Relaxed structures: CaTi2In4

In CaTi2In4, every Ti atom was replaced by Sc, V, Cr or Nb. Each began in the structure of CaTi2In4, and the atoms and the lattice relaxed within its symmetry.

CaTi2In4 (I4/mmm), relaxed in LDA (Quantum ESPRESSO):
{"group": "I4/mmm", "cell": {"a": 7.256, "c": 5.484}, "sites": [["Ca", "2a", 0, 0, 0], ["In", "8h", 0.2031, 0.2031, 0.5], ["Ti", "4d", 0, 0.5, 0.25]]}

CaTi2In4 (I4/mmm), relaxed in OFR2 (VASP):
{"group": "I4/mmm", "cell": {"a": 7.35, "c": 5.616}, "sites": [["Ca", "2a", 0, 0, 0], ["In", "8h", 0.2035, 0.2035, 0.5], ["Ti", "4d", 0, 0.5, 0.25]]}

CaTi2In4 (I4/mmm), relaxed in r2SCAN+rVV10 (our DFT code):
{"group": "I4/mmm", "cell": {"a": 7.37, "c": 5.629}, "sites": [["Ca", "2a", 0, 0, 0], ["In", "8h", 0.2034, 0.2034, 0.5], ["Ti", "4d", 0, 0.5, 0.25]]}

CaTi2In4 (I4/mmm), relaxed in HISS (our DFT code):
{"group": "I4/mmm", "cell": {"a": 7.365, "c": 5.683}, "sites": [["Ca", "2a", 0, 0, 0], ["In", "8h", 0.2038, 0.2038, 0.5], ["Ti", "4d", 0, 0.5, 0.25]]}

CaTi2In4 (I4/mmm), relaxed in rev-vdW-DF2 (CP2K):
{"group": "I4/mmm", "cell": {"a": 7.423, "c": 5.672}, "sites": [["Ca", "2a", 0, 0, 0], ["In", "8h", 0.2039, 0.2039, 0.5], ["Ti", "4d", 0, 0.5, 0.25]]}

CaSc2In4 (I4/mmm), relaxed in PBEsol (our DFT code):
{"group": "I4/mmm", "cell": {"a": 7.387, "c": 6.167}, "sites": [["Ca", "2a", 0, 0, 0], ["In", "8h", 0.2008, 0.2008, 0.5], ["Sc", "4d", 0, 0.5, 0.25]]}

CaSc2In4 (I4/mmm), relaxed in r2SCAN+rVV10 (our DFT code):
{"group": "I4/mmm", "cell": {"a": 7.411, "c": 6.236}, "sites": [["Ca", "2a", 0, 0, 0], ["In", "8h", 0.2009, 0.2009, 0.5], ["Sc", "4d", 0, 0.5, 0.25]]}

CaV2In4 (I4/mmm), spin-polarized, not the ground state, relaxed in PBEsol (our DFT code):
{"group": "I4/mmm", "cell": {"a": 7.149, "c": 5.483}, "sites": [["Ca", "2a", 0, 0, 0], ["In", "8h", 0.2036, 0.2036, 0.5], ["V", "4d", 0, 0.5, 0.25]]}

CaV2In4 (I4/mmm), spin-polarized, not the ground state, relaxed in r2SCAN+rVV10 (our DFT code):
{"group": "I4/mmm", "cell": {"a": 7.242, "c": 5.682}, "sites": [["Ca", "2a", 0, 0, 0], ["In", "8h", 0.2011, 0.2011, 0.5], ["V", "4d", 0, 0.5, 0.25]]}

CaCr2In4 (I4/mmm), spin-polarized, not the ground state, relaxed in PBEsol (our DFT code):
{"group": "I4/mmm", "cell": {"a": 7.155, "c": 5.756}, "sites": [["Ca", "2a", 0, 0, 0], ["Cr", "4d", 0, 0.5, 0.25], ["In", "8h", 0.202, 0.202, 0.5]]}

CaCr2In4 (I4/mmm), spin-polarized, not the ground state, relaxed in r2SCAN+rVV10 (our DFT code):
{"group": "I4/mmm", "cell": {"a": 7.274, "c": 5.829}, "sites": [["Ca", "2a", 0, 0, 0], ["Cr", "4d", 0, 0.5, 0.25], ["In", "8h", 0.2004, 0.2004, 0.5]]}

CaNb2In4 (I4/mmm), relaxed in PBEsol (our DFT code):
{"group": "I4/mmm", "cell": {"a": 7.293, "c": 5.704}, "sites": [["Ca", "2a", 0, 0, 0], ["In", "8h", 0.2041, 0.2041, 0.5], ["Nb", "4d", 0, 0.5, 0.25]]}

CaNb2In4 (I4/mmm), relaxed in LDA (Quantum ESPRESSO):
{"group": "I4/mmm", "cell": {"a": 7.21, "c": 5.644}, "sites": [["Ca", "2a", 0, 0, 0], ["In", "8h", 0.2039, 0.2039, 0.5], ["Nb", "4d", 0, 0.5, 0.25]]}

CaNb2In4 (I4/mmm), relaxed in OFR2 (VASP):
{"group": "I4/mmm", "cell": {"a": 7.306, "c": 5.723}, "sites": [["Ca", "2a", 0, 0, 0], ["In", "8h", 0.2042, 0.2042, 0.5], ["Nb", "4d", 0, 0.5, 0.25]]}

CaNb2In4 (I4/mmm), relaxed in r2SCAN+rVV10 (our DFT code):
{"group": "I4/mmm", "cell": {"a": 7.325, "c": 5.743}, "sites": [["Ca", "2a", 0, 0, 0], ["In", "8h", 0.2042, 0.2042, 0.5], ["Nb", "4d", 0, 0.5, 0.25]]}

CaNb2In4 (I4/mmm), relaxed in HSE06 (our DFT code):
{"group": "I4/mmm", "cell": {"a": 7.35, "c": 5.752}, "sites": [["Ca", "2a", 0, 0, 0], ["In", "8h", 0.2052, 0.2052, 0.5], ["Nb", "4d", 0, 0.5, 0.25]]}

CaNb2In4 (I4/mmm), relaxed in HISS (our DFT code):
{"group": "I4/mmm", "cell": {"a": 7.332, "c": 5.731}, "sites": [["Ca", "2a", 0, 0, 0], ["In", "8h", 0.2051, 0.2051, 0.5], ["Nb", "4d", 0, 0.5, 0.25]]}

CaNb2In4 (I4/mmm), relaxed in rev-vdW-DF2 (CP2K):
{"group": "I4/mmm", "cell": {"a": 7.391, "c": 5.779}, "sites": [["Ca", "2a", 0, 0, 0], ["In", "8h", 0.2044, 0.2044, 0.5], ["Nb", "4d", 0, 0.5, 0.25]]}

CaV2In4 (I4/mmm), held on the lattice of CaTi2In4, spin-polarized, relaxed in r2SCAN (our DFT code):
{"group": "I4/mmm", "cell": {"a": 7.402, "c": 5.655}, "sites": [["Ca", "2a", 0, 0, 0], ["In", "8h", 0.2006, 0.2006, 0.5], ["V", "4d", 0, 0.5, 0.25]]}

CaV2In4 (I4/mmm), held on the lattice of CaTi2In4, spin-polarized, relaxed in PBEsol (our DFT code):
{"group": "I4/mmm", "cell": {"a": 7.347, "c": 5.571}, "sites": [["Ca", "2a", 0, 0, 0], ["In", "8h", 0.2033, 0.2033, 0.5], ["V", "4d", 0, 0.5, 0.25]]}

CaV2In4 (I4/mmm), held on the lattice of CaTi2In4, spin-polarized, relaxed in r2SCAN+rVV10 (our DFT code):
{"group": "I4/mmm", "cell": {"a": 7.37, "c": 5.629}, "sites": [["Ca", "2a", 0, 0, 0], ["In", "8h", 0.2007, 0.2007, 0.5], ["V", "4d", 0, 0.5, 0.25]]}
